Relaxed structures: WMoN2

Biaxial strain was applied to WMoN2 in the (0001) plane. Positive strain is tensile. The atoms and the rest of the lattice relaxed, so that the only stress is the imposed one.

WMoN2 (P3m1), -1.2% biaxial strain in the (0001) plane, relaxed in PBE (Quantum ESPRESSO):
{"group": "P3m1", "cell": {"a": 2.9, "c": 19.232}, "sites": [["Mo", "1b", "1/3", "2/3", 0.4489], ["Mo", "1b", "1/3", "2/3", 0.7825], ["Mo", "1c", "2/3", "1/3", 0.9469], ["N", "1b", "1/3", "2/3", 0.0091], ["N", "1b", "1/3", "2/3", 0.3448], ["N", "1b", "1/3", "2/3", 0.6779], ["N", "1c", "2/3", "1/3", 0.177], ["N", "1c", "2/3", "1/3", 0.5109], ["N", "1c", "2/3", "1/3", 0.8436], ["W", "1b", "1/3", "2/3", 0.1127], ["W", "1c", "2/3", "1/3", 0.2815], ["W", "1c", "2/3", "1/3", 0.6143]]}

WMoN2 (P3m1), +1.2% biaxial strain in the (0001) plane, relaxed in PBE (Quantum ESPRESSO):
{"group": "P3m1", "cell": {"a": 2.97, "c": 18.895}, "sites": [["Mo", "1b", "1/3", "2/3", 0.4498], ["Mo", "1b", "1/3", "2/3", 0.7837], ["Mo", "1c", "2/3", "1/3", 0.9475], ["N", "1b", "1/3", "2/3", 0.0083], ["N", "1b", "1/3", "2/3", 0.3442], ["N", "1b", "1/3", "2/3", 0.6776], ["N", "1c", "2/3", "1/3", 0.1762], ["N", "1c", "2/3", "1/3", 0.5102], ["N", "1c", "2/3", "1/3", 0.8428], ["W", "1b", "1/3", "2/3", 0.1129], ["W", "1c", "2/3", "1/3", 0.282], ["W", "1c", "2/3", "1/3", 0.6149]]}

WMoN2 (P3m1), +2.4% biaxial strain in the (0001) plane, relaxed in PBE (Quantum ESPRESSO):
{"group": "P3m1", "cell": {"a": 3.005, "c": 18.699}, "sites": [["Mo", "1b", "1/3", "2/3", 0.4505], ["Mo", "1b", "1/3", "2/3", 0.7843], ["Mo", "1c", "2/3", "1/3", 0.9479], ["N", "1b", "1/3", "2/3", 0.0079], ["N", "1b", "1/3", "2/3", 0.3438], ["N", "1b", "1/3", "2/3", 0.6772], ["N", "1c", "2/3", "1/3", 0.1757], ["N", "1c", "2/3", "1/3", 0.5097], ["N", "1c", "2/3", "1/3", 0.8423], ["W", "1b", "1/3", "2/3", 0.1133], ["W", "1c", "2/3", "1/3", 0.2823], ["W", "1c", "2/3", "1/3", 0.615]]}

WMoN2 (P3m1), +2.4% biaxial strain in the (0001) plane, other dimensions held, relaxed in PBE (Quantum ESPRESSO):
{"group": "P3m1", "cell": {"a": 3.005, "c": 19.069}, "sites": [["Mo", "1b", "1/3", "2/3", 0.4501], ["Mo", "1b", "1/3", "2/3", 0.784], ["Mo", "1c", "2/3", "1/3", 0.9477], ["N", "1b", "1/3", "2/3", 0.0083], ["N", "1b", "1/3", "2/3", 0.3439], ["N", "1b", "1/3", "2/3", 0.6772], ["N", "1c", "2/3", "1/3", 0.176], ["N", "1c", "2/3", "1/3", 0.5102], ["N", "1c", "2/3", "1/3", 0.8426], ["W", "1b", "1/3", "2/3", 0.1131], ["W", "1c", "2/3", "1/3", 0.2821], ["W", "1c", "2/3", "1/3", 0.6149]]}
